Relaxed structures: MgCd2ZnS2O2

In MgCd2ZnS2O2, one S atom in 8 (next to 2 Zn) was replaced by N, P or Cl. All runs used one cell of 32 atoms, in which the atoms and the lattice relaxed.

N substituting for S (next to 2 Zn) in MgCd2ZnS2O2 (Amm2), 1 in 8, spin-polarized, relaxed in PBE:
{"group": "Imm2", "cell": {"a": 8.773, "b": 14.977, "c": 9.265}, "sites": [["Cd", "4c", 0.1878, 0, 0.5271], ["Cd", "4c", 0.203, 0.5, 0.5045], ["Cd", "8e", 0.2075, 0.2509, 0.4969], ["Mg", "4d", 0, 0.1229, 0.1401], ["Mg", "4d", 0, 0.375, 0.148], ["N", "2a", 0, 0, 0.7036], ["O", "8e", 0.1602, 0.1226, 0.9906], ["O", "8e", 0.1644, 0.3766, 0.0033], ["S", "2a", 0, 0, 0.3086], ["S", "2b", 0, 0.5, 0.3075], ["S", "2b", 0, 0.5, 0.7057], ["S", "4d", 0, 0.2464, 0.7039], ["S", "4d", 0, 0.2478, 0.3035], ["Zn", "4d", 0, 0.1068, 0.8293], ["Zn", "4d", 0, 0.3743, 0.8494]]}

P substituting for S (next to 2 Zn) in MgCd2ZnS2O2 (Amm2), 1 in 8, spin-polarized, relaxed in PBE:
{"group": "Imm2", "cell": {"a": 8.79, "b": 15.144, "c": 9.454}, "sites": [["Cd", "4c", 0.2007, 0, 0.5028], ["Cd", "4c", 0.2076, 0.5, 0.4979], ["Cd", "8e", 0.2043, 0.2488, 0.4991], ["Mg", "4d", 0, 0.1259, 0.1477], ["Mg", "4d", 0, 0.3757, 0.1444], ["O", "8e", 0.161, 0.3753, 0.9977], ["O", "8e", 0.1625, 0.1266, 0.0025], ["P", "2a", 0, 0, 0.7034], ["S", "2a", 0, 0, 0.3009], ["S", "2b", 0, 0.5, 0.3054], ["S", "2b", 0, 0.5, 0.7004], ["S", "4d", 0, 0.2489, 0.7039], ["S", "4d", 0, 0.2514, 0.3054], ["Zn", "4d", 0, 0.1239, 0.8501], ["Zn", "4d", 0, 0.3757, 0.8444]]}

Cl substituting for S (next to 2 Zn) in MgCd2ZnS2O2 (Amm2), 1 in 8, relaxed in PBE:
{"group": "Imm2", "cell": {"a": 8.895, "b": 15.244, "c": 9.453}, "sites": [["Cd", "4c", 0.2037, 0.5, 0.5], ["Cd", "4c", 0.2261, 0, 0.5285], ["Cd", "8e", 0.2058, 0.2508, 0.5009], ["Cl", "2a", 0, 0, 0.2884], ["Mg", "4d", 0, 0.1251, 0.8504], ["Mg", "4d", 0, 0.3748, 0.8539], ["O", "8e", 0.1604, 0.3734, 0.0003], ["O", "8e", 0.1611, 0.1241, 0.9963], ["S", "2a", 0, 0, 0.6897], ["S", "2b", 0, 0.5, 0.2916], ["S", "2b", 0, 0.5, 0.6944], ["S", "4d", 0, 0.248, 0.2985], ["S", "4d", 0, 0.2505, 0.6931], ["Zn", "4d", 0, 0.1332, 0.1435], ["Zn", "4d", 0, 0.3715, 0.1549]]}
